Zr5Al (Cmmm)

Zr5Al was modelled from Ta5Al (Cmmm) by replacing Ta by Zr.

Structure relaxed by r2SCAN in our DFT code. Relaxed separately: the hybrid HSE06 (our DFT code), PBEsol (our DFT code) and the machine-learned potential PET-MAD-S 1.6.

Computing times, on virtual CPUs of a shared AMD EPYC server
Method | k-points | One run
r2SCAN (our DFT code) | 8×8×10 | 64 s on 1 CPU
PBEsol (our DFT code) | 8×8×10 | 47 s on 1 CPU
r2SCAN+rVV10 (our DFT code) | 8×8×10 | 41 s on 1 CPU
MS-PBEl (VASP) | 8×8×10 | not given
HSE06 (our DFT code) | 7×7×8 | 38 s on 6 CPUs
PET-MAD-S 1.6 | n/a | under 1 s on 1 CPU
One run is the wall time to compute the 6-atom cell from scratch, at fixed geometry with those k-points, plus any analysis of its bands, orbitals and charges, which differs between methods.

The cell's proportions changed by 31% as it relaxed. HSE06 tends to make a metal's bands too wide and its moments too large, so a GGA is often nearer to measurement. The density of states is a broadened average over interpolated bands, and can be 20% or more from the value at the Fermi level itself.

Property | r2SCAN | HSE06 | PBEsol | PET-MAD-S 1.6
Formation energy (eV/atom) | −0.183 | −0.156 | −0.187 | −0.178
Volume per atom (Å³) | 21.83 | 21.80 | 21.03 | 21.98
Bulk modulus (GPa) | n/a | 99 | 102 | 84
Density of states within 0.4 eV of E_F (states/eV per atom) | 1.03 | 0.83 | 1.09 | n/a
Shear modulus (GPa) | n/a | 43 | 36 | 27
Debye temperature from elasticity (K) | n/a | 317 | 287 | 252

It has no band gap in r2SCAN, and the states at the Fermi level are mainly Zr d. It has none in HSE06 either.

At 0 K, r2SCAN finds no imaginary vibration at the zone centre.

The crystal is orthorhombic, Cmmm (No. 65), with a = 4.424 Å, b = 13.446 Å, c = 4.404 Å. Its sites are Al 2c (0, 1/2, 1/2); Zr 2a (0, 0, 0), 4i (0, 0.3374, 0), 4j (0, 0.1617, 1/2).